Relaxed structures: CrMoO6

In CrMoO6, every Cr atom was replaced by S, Te or Re. Each began in the structure of CrMoO6, and the atoms and the lattice relaxed within its symmetry.

ReMoO6 (P4/mmm), relaxed in PBE (Quantum ESPRESSO):
{"group": "P4/mmm", "cell": {"a": 5.365, "c": 3.789}, "sites": [["Mo", "1a", 0, 0, 0], ["O", "1b", 0, 0, 0.5], ["O", "1d", 0.5, 0.5, 0.5], ["O", "4j", 0.2534, 0.2534, 0], ["Re", "1c", 0.5, 0.5, 0]]}

ReMoO6 (P4/mmm), held on the lattice of CrMoO6, relaxed in PBE (Quantum ESPRESSO):
{"group": "P4/mmm", "cell": {"a": 5.245, "c": 3.739}, "sites": [["Mo", "1a", 0, 0, 0], ["O", "1b", 0, 0, 0.5], ["O", "1d", 0.5, 0.5, 0.5], ["O", "4j", 0.2527, 0.2527, 0], ["Re", "1c", 0.5, 0.5, 0]]}
